Magnetic moments of Y2NiBiO7 (Imma)

The starting structure is that of Tb2MnSbO7 (Imma), with Mn replaced by Ni, Tb replaced by Y, and Sb replaced by Bi.

Method
VASP relaxed the atoms and the lattice in PBE+U, with PBE PAW potentials (O, Ni_pv, Y_sv, Bi), a 520 eV cutoff, Gaussian smearing of 0.05 eV, U = 6.2 eV on Ni d and 4×4×4 k-points along the computed cell's own vectors. r2SCAN was run once at that geometry, with no U, from the same starting spins. The spins are collinear and spin–orbit coupling is left out, so no moment has an orbital part. An atom's moment is the part within a sphere round it, so the atoms' moments needn't add up to the cell's. In a test, such moments on V to Ni lay typically 0.2 to 0.4 μB from measured ordered moments. In a test, a search of spin orders like the one below ended with antiparallel spins for three in four known antiferromagnets, and with parallel ones for seven in eight ferromagnets.

Computing times, on virtual CPUs of a shared server
Method | k-points | Work | Runs | Total CPU time
PBE+U (VASP) | 4×4×4 | 1 cell of 22 atoms, relaxed | 8 | 6.5 h
r2SCAN (VASP) | 4×4×4 | 1 cell of 22 atoms, fixed geometry | 1 | 73 min
A total includes any relaxation, mostly from another method's geometry, and further runs for band edges, spin states, other properties or references, whose cells and meshes can differ.

In a metal, r2SCAN tends to overstate moments. The PBE+U formation energy is against the pure elements, each relaxed by the same method but with no U on Ni. It includes the fitted corrections of Wang et al. (2021) that the Materials Project uses: −0.687 eV for each O and −2.541 eV for each Ni. In a test on known compounds, such values lay typically 0.05 eV per atom from measured enthalpies, and over 0.18 in one case of ten. It doesn't show whether the crystal is stable against other compounds.

Structure
The crystal is orthorhombic, Imma (No. 74), with a = 7.283 Å, b = 7.489 Å, c = 10.439 Å. These and the sites are of the conventional cell, and the computed one has 22 atoms.

Element | Site | Position | Spin moment in PBE+U (μB) | Spin moment in r2SCAN (μB)
O | 4e | 0, 1/4, 0.3767 | 0.00 | 0.00
O | 4e | 0, 1/4, 0.1012 | 0.00 | 0.02
O | 4e | 0, 1/4, 0.6676 | −0.30 | −0.14
O | 16j | 0.2221, 0.5400, 0.1275 | −0.04 | 0.01
Ni | 4d | 1/4, 1/4, 3/4 | 1.50 | 1.07
Y | 4c | 1/4, 1/4, 1/4 | 0.00 | 0.00
Y | 4b | 0, 0, 1/2 | 0.02 | 0.01
Bi | 4a | 0, 0, 0 | 0.01 | 0.01

Results
Property | Method and value
Net spin moment of the 22-atom cell | PBE+U gives 2.00 μB, r2SCAN gives 2.00 μB
Formation energy | PBE+U gives −2.474 eV/atom
Volume | PBE+U gives 12.94 Å³ per atom

In PBE+U the state given has parallel spins, and no gap or one of under 0.1 eV. Its spins started with sizes of 3 μB on Ni. The crystal was first relaxed from a start with parallel spins, and one other pattern of signs was then tried at that geometry. The first state is the one given. The other had antiparallel spins that cancel, and lay 79 meV per atom of Ni above it. An order that wasn't tried may lie lower. The relaxation kept the symmetry of the atoms and their starting spins. Any distortions of under 0.02 Å were then averaged out.